Relaxed structures: TaNb3C4

The amount of H in TaNb3C4 was varied, by putting it in place of one C atom (next to 4 Nb and 2 Ta) in cells of 32, 16 and 8 atoms. In each cell the atoms and the lattice relaxed.

H substituting for C (next to 4 Nb and 2 Ta) in TaNb3C4 (C2/m), 6.25% H, relaxed in PBEsol (VASP):
32
Lattice="-5.2084 -4.7111 0.0008 -4.2611 1.5707 -5.3605 0.9479 -6.2817 -5.3612" pbc="T T T"
C -4.724 -6.284 -10.041
Nb -6.112 -7.801 -9.419
C -7.593 -6.286 -8.709
H -2.395 -4.714 -8.716
Ta -3.834 -6.334 -8.006
Ta -3.837 -3.092 -8.022
C -5.203 -7.85 -7.377
C -5.195 -4.711 -7.387
Nb -6.621 -6.28 -6.713
Nb -6.619 -3.155 -6.674
Nb -1.374 -4.702 -6.631
C -2.842 -3.141 -6.059
C -2.834 -6.272 -6.044
C -8.053 -4.712 -6.023
Nb -4.251 -7.844 -5.357
Nb -4.262 -4.697 -5.381
Nb -4.26 -1.57 -5.341
C -5.682 -6.275 -4.675
C -0.467 -4.711 -4.681
C -5.68 -3.141 -4.673
Nb -1.892 -6.298 -4.024
Nb -7.06 -4.755 -4.041
Nb -1.929 -3.144 -4.044
C -3.325 -4.711 -3.344
C -3.32 -1.566 -3.337
Ta -4.707 -6.274 -2.665
Ta -4.743 -3.129 -2.682
C -6.146 -4.711 -2.015
C -0.933 -3.144 -2.023
Nb -2.366 -1.577 -1.337
C -3.795 -3.149 -0.675
Nb -0.033 -0.011 -0.057

H substituting for C (next to 4 Nb and 2 Ta) in TaNb3C4 (C2/m), 12.5% H, relaxed in PBEsol (VASP):
16
Lattice="-5.1918 1.568 0.0021 0.0027 6.2812 0.003 0.9439 -3.1427 -5.35" pbc="T T T"
C -0.471 -1.575 -4.667
C -0.492 1.563 -4.678
Nb -1.858 0.026 -4.038
Nb -1.852 3.102 -4.028
C -3.313 1.567 -3.335
H -3.325 4.707 -3.333
Ta 0.43 -1.533 -2.662
Ta 0.441 1.538 -2.653
C -0.909 0.004 -2.002
C -0.929 3.141 -2.016
Nb -2.353 1.581 -1.325
Nb -2.327 4.702 -1.291
C -3.777 3.14 -0.675
C -3.775 6.278 -0.674
Nb -0.018 0.009 -0.033
Nb 0.002 3.129 -0.007

H substituting for C (next to 4 Nb and 2 Ta) in TaNb3C4 (C2/m), 25% H, relaxed in PBEsol (VASP):
8
Lattice="0 -3.1369 0 -5.1679 -1.5684 0.0074 0.947 0 -5.3161" pbc="T T T"
C -0.49 -1.568 -4.648
Nb -1.83 -3.137 -4.018
H -3.302 -1.568 -3.311
Ta 0.423 -1.568 -2.629
C -0.899 -3.137 -1.99
Nb -2.328 -1.568 -1.299
C -3.757 -3.137 -0.668
Nb -0.007 -3.137 -0.02

H substituting for C (next to 4 Nb and 2 Ta) in TaNb3C4 (C2/m), 25% H, relaxed in r2SCAN (GPAW):
8
Lattice="0 -3.1563 0 -5.1987 -1.5781 0.0071 0.9522 0 -5.3434" pbc="T T T"
C -0.5 -1.578 -4.673
Nb -1.843 -3.156 -4.042
H -3.328 -1.578 -3.326
Ta 0.424 -1.578 -2.639
C -0.892 -3.156 -1.999
Nb -2.341 -1.578 -1.306
C -3.78 -3.156 -0.676
Nb -0.005 -3.156 -0.019
